Relaxed structures: RuNi3Si4

In RuNi3Si4, one Si atom in 16 (next to 6 Ni, 1 Ru and 6 Si) was replaced by Ge, Sb or Bi. All runs used one cell of 32 atoms, in which the atoms and the lattice relaxed.

RuNi3Si4 (R3), relaxed in HSE06:
{"group": "R3", "cell": {"a": 6.345, "c": 7.889}, "sites": [["Ni", "9b", 0.0289, 0.7705, 0.1169], ["Ru", "3a", 0, 0, 0.6433], ["Si", "3a", 0, 0, 0.3407], ["Si", "9b", 0.1016, 0.4004, 0.555]]}

Ge substituting for Si (next to 6 Ni, 1 Ru and 6 Si) in RuNi3Si4 (R3), 1 in 16, relaxed in r2SCAN:
{"group": "R3", "cell": {"a": 12.726, "c": 7.947}, "sites": [["Ge", "3a", 0, 0, 0.3379], ["Ni", "9b", 0.053, 0.7044, 0.4504], ["Ni", "9b", 0.0543, 0.2075, 0.4533], ["Ni", "9b", 0.1322, 0.0164, 0.1102], ["Ni", "9b", 0.1505, 0.4473, 0.4501], ["Ru", "3a", 0, 0, 0.6461], ["Ru", "9b", 0.1669, 0.8323, 0.9778], ["Si", "9b", 0.0174, 0.8841, 0.8873], ["Si", "9b", 0.0176, 0.3849, 0.8892], ["Si", "9b", 0.0354, 0.8161, 0.2207], ["Si", "9b", 0.1662, 0.8324, 0.675], ["Si", "9b", 0.1835, 0.7183, 0.2246]]}

Ge substituting for Si (next to 6 Ni, 1 Ru and 6 Si) in RuNi3Si4 (R3), 1 in 16, relaxed in PBEsol:
{"group": "R3", "cell": {"a": 12.724, "c": 7.938}, "sites": [["Ge", "3a", 0, 0, 0.3382], ["Ni", "9b", 0.0531, 0.7043, 0.4503], ["Ni", "9b", 0.0543, 0.2072, 0.4533], ["Ni", "9b", 0.1323, 0.0166, 0.1104], ["Ni", "9b", 0.1503, 0.4473, 0.45], ["Ru", "3a", 0, 0, 0.6468], ["Ru", "9b", 0.1669, 0.8324, 0.9783], ["Si", "9b", 0.0177, 0.8843, 0.8873], ["Si", "9b", 0.0179, 0.3849, 0.889], ["Si", "9b", 0.0351, 0.8159, 0.2207], ["Si", "9b", 0.1663, 0.8324, 0.6751], ["Si", "9b", 0.1838, 0.7182, 0.224]]}

Ge substituting for Si (next to 6 Ni, 1 Ru and 6 Si) in RuNi3Si4 (R3), 1 in 16, relaxed in HSE06:
{"group": "R3", "cell": {"a": 12.707, "c": 7.926}, "sites": [["Ge", "3a", 0, 0, 0.3383], ["Ni", "9b", 0.0518, 0.7049, 0.4508], ["Ni", "9b", 0.0529, 0.2076, 0.4538], ["Ni", "9b", 0.1319, 0.015, 0.1112], ["Ni", "9b", 0.1517, 0.4483, 0.4503], ["Ru", "3a", 0, 0, 0.6457], ["Ru", "9b", 0.1667, 0.8323, 0.9765], ["Si", "9b", 0.0177, 0.8841, 0.8875], ["Si", "9b", 0.018, 0.3847, 0.8889], ["Si", "9b", 0.0348, 0.8157, 0.2205], ["Si", "9b", 0.1662, 0.8323, 0.6749], ["Si", "9b", 0.1841, 0.7183, 0.2243]]}

Sb substituting for Si (next to 6 Ni, 1 Ru and 6 Si) in RuNi3Si4 (R3), 1 in 16, relaxed in r2SCAN:
{"group": "R3", "cell": {"a": 12.79, "c": 8.022}, "sites": [["Ni", "9b", 0.0532, 0.7059, 0.4517], ["Ni", "9b", 0.0552, 0.2108, 0.457], ["Ni", "9b", 0.1375, 0.0173, 0.0995], ["Ni", "9b", 0.1494, 0.4476, 0.4503], ["Ru", "3a", 0, 0, 0.6522], ["Ru", "9b", 0.1672, 0.8305, 0.9781], ["Sb", "3a", 0, 0, 0.3335], ["Si", "9b", 0, 0.5016, 0.343], ["Si", "9b", 0.0178, 0.3847, 0.8904], ["Si", "9b", 0.0179, 0.8827, 0.8865], ["Si", "9b", 0.0375, 0.8136, 0.2176], ["Si", "9b", 0.1831, 0.7197, 0.2307]]}

Sb substituting for Si (next to 6 Ni, 1 Ru and 6 Si) in RuNi3Si4 (R3), 1 in 16, relaxed in PBEsol:
{"group": "R3", "cell": {"a": 12.789, "c": 8.008}, "sites": [["Ni", "9b", 0.0535, 0.7057, 0.4516], ["Ni", "9b", 0.0553, 0.2106, 0.457], ["Ni", "9b", 0.138, 0.0174, 0.0996], ["Ni", "9b", 0.1492, 0.4476, 0.4502], ["Ru", "3a", 0, 0, 0.6525], ["Ru", "9b", 0.1672, 0.8305, 0.9788], ["Sb", "3a", 0, 0, 0.333], ["Si", "9b", 0, 0.5015, 0.343], ["Si", "9b", 0.018, 0.3846, 0.8903], ["Si", "9b", 0.0181, 0.8831, 0.8867], ["Si", "9b", 0.0371, 0.8132, 0.2179], ["Si", "9b", 0.1835, 0.7194, 0.2297]]}

Sb substituting for Si (next to 6 Ni, 1 Ru and 6 Si) in RuNi3Si4 (R3), 1 in 16, relaxed in HSE06:
{"group": "R3", "cell": {"a": 12.772, "c": 7.994}, "sites": [["Ni", "9b", 0.0524, 0.7067, 0.4519], ["Ni", "9b", 0.0531, 0.2103, 0.4569], ["Ni", "9b", 0.1374, 0.0157, 0.1017], ["Ni", "9b", 0.1506, 0.4486, 0.4501], ["Ru", "3a", 0, 0, 0.6519], ["Ru", "9b", 0.1666, 0.8306, 0.9768], ["Sb", "3a", 0, 0, 0.3339], ["Si", "9b", 0.0001, 0.5012, 0.3426], ["Si", "9b", 0.0179, 0.883, 0.8872], ["Si", "9b", 0.0181, 0.3839, 0.8899], ["Si", "9b", 0.0364, 0.8128, 0.2172], ["Si", "9b", 0.1838, 0.7198, 0.2304]]}

Bi substituting for Si (next to 6 Ni, 1 Ru and 6 Si) in RuNi3Si4 (R3), 1 in 16, relaxed in r2SCAN:
{"group": "R3", "cell": {"a": 12.819, "c": 8.093}, "sites": [["Bi", "3a", 0, 0, 0.3295], ["Ni", "9b", 0.0536, 0.7071, 0.452], ["Ni", "9b", 0.0552, 0.2147, 0.4635], ["Ni", "9b", 0.1413, 0.017, 0.0909], ["Ni", "9b", 0.149, 0.4482, 0.4499], ["Ru", "3a", 0, 0, 0.6556], ["Ru", "9b", 0.1674, 0.8283, 0.9767], ["Si", "9b", 0, 0.5027, 0.3439], ["Si", "9b", 0.0185, 0.8826, 0.886], ["Si", "9b", 0.0197, 0.3863, 0.8924], ["Si", "9b", 0.0402, 0.8124, 0.2162], ["Si", "9b", 0.1839, 0.7202, 0.2334]]}

Bi substituting for Si (next to 6 Ni, 1 Ru and 6 Si) in RuNi3Si4 (R3), 1 in 16, relaxed in PBEsol:
{"group": "R3", "cell": {"a": 12.817, "c": 8.075}, "sites": [["Bi", "3a", 0, 0, 0.3295], ["Ni", "9b", 0.0539, 0.7066, 0.452], ["Ni", "9b", 0.0556, 0.2144, 0.4628], ["Ni", "9b", 0.1418, 0.0173, 0.0911], ["Ni", "9b", 0.149, 0.4481, 0.4497], ["Ru", "3a", 0, 0, 0.6567], ["Ru", "9b", 0.1675, 0.8286, 0.9777], ["Si", "9b", 0.0001, 0.5026, 0.344], ["Si", "9b", 0.0187, 0.8829, 0.8865], ["Si", "9b", 0.0196, 0.3859, 0.8918], ["Si", "9b", 0.0396, 0.8121, 0.2168], ["Si", "9b", 0.1842, 0.7198, 0.2321]]}

Bi substituting for Si (next to 6 Ni, 1 Ru and 6 Si) in RuNi3Si4 (R3), 1 in 16, relaxed in HSE06:
{"group": "R3", "cell": {"a": 12.801, "c": 8.063}, "sites": [["Bi", "3a", 0, 0, 0.3307], ["Ni", "9b", 0.0526, 0.214, 0.4635], ["Ni", "9b", 0.0529, 0.7082, 0.4518], ["Ni", "9b", 0.1412, 0.016, 0.094], ["Ni", "9b", 0.1506, 0.4491, 0.4496], ["Ru", "3a", 0, 0, 0.6554], ["Ru", "9b", 0.1665, 0.8286, 0.9752], ["Si", "9b", 0.0002, 0.5024, 0.3434], ["Si", "9b", 0.0185, 0.8831, 0.8869], ["Si", "9b", 0.0201, 0.3853, 0.8922], ["Si", "9b", 0.0386, 0.8114, 0.2152], ["Si", "9b", 0.1845, 0.7206, 0.2329]]}
